Hf2CuGa (Fm-3m)

The starting structure is a calculated one from the Alexandria database (agm002146465).

Our DFT code relaxed the cell in r2SCAN, with our DFT code's soft PAW datasets, plane waves to 500 eV, Gaussian smearing of 0.1 eV. A copy was also relaxed with PBEsol (our DFT code).

Computing times, on virtual CPUs of a shared AMD EPYC server
Method | k-points | One run
r2SCAN (our DFT code) | 11×11×11 | 27 s on 1 CPU
PBEsol (our DFT code) | 11×11×11 | 13 s on 1 CPU
r2SCAN+SOC (VASP) | 11×11×11 | not given
HSE06 (our DFT code) | 9×9×9 | 26 s on 6 CPUs
N12-SX (VASP) | 10×10×10 | not given
One run is the wall time to compute the 4-atom cell from scratch, at fixed geometry with those k-points, plus any analysis of its bands, orbitals and charges, which differs between methods. N12-SX (VASP) takes its exact exchange from every second k-point along each axis.

The plasma energy is the unscreened one, from the bands' slopes on the Fermi surface, which was sampled on a fine grid of its own, and not on the k-mesh. It is not the plasmon's energy, which is shifted by transitions between bands. Among metals that have been measured, Drude fits to optical data mostly come within 10% of such values for simple and noble metals. They are up to about 40% lower for transition metals and their compounds, and lower still for strongly correlated ones. Spin-orbit coupling can matter with Hf: in tests on metals with 5d elements, it lowered the plasma energy by 5% typically and 17% at most. The resistivity is only the part that phonons cause in a perfect, ordered crystal, by the Boltzmann equation with harmonic phonons and no thermal expansion. In tests, half of 74 compounds measured 1.1 to 2 times r2SCAN's value, or 1.2 to 2.1 times PBEsol's, in part from their defects. A quarter measured more, carbides often several times as much, and a few about a third less than was computed. Spin-orbit coupling is left out, and can matter with Hf: in tests with Ta, W, Re, Ir and Pt, leaving it out put the resistivity 4 to 36% low.

Property | Method and value
Formation energy (eV/atom) | r2SCAN gives −0.300, PBEsol gives −0.296
Volume per atom (Å³) | r2SCAN gives 17.30, PBEsol gives 16.97
Resistivity from phonons at 300 K (mean over directions), in μΩ cm | r2SCAN gives 43.3, PBEsol gives 46.1
Drude plasma energy (mean over directions), in eV | r2SCAN gives 2.35, PBEsol gives 2.32

It has no band gap in r2SCAN, and the states at the Fermi level are mainly Hf d. It has none in HSE06 or N12-SX either.

At 0 K, r2SCAN finds no imaginary vibration in a supercell of 256 atoms, though the machine-learned potential PET-MAD-S 1.6 finds it unstable, with imaginary vibration in a supercell of 32 atoms (down to 34i cm⁻¹).

data_Hf2CuGa
_symmetry_space_group_name_H-M 'Fm-3m'
_symmetry_Int_Tables_number 225
_cell_length_a 6.517
_cell_length_b 6.517
_cell_length_c 6.517
_cell_angle_alpha 90
_cell_angle_beta 90
_cell_angle_gamma 90
loop_
_atom_site_label
_atom_site_fract_x
_atom_site_fract_y
_atom_site_fract_z
Cu1 0 0 0
Ga1 0 0 0.5
Hf1 0.25 0.25 0.25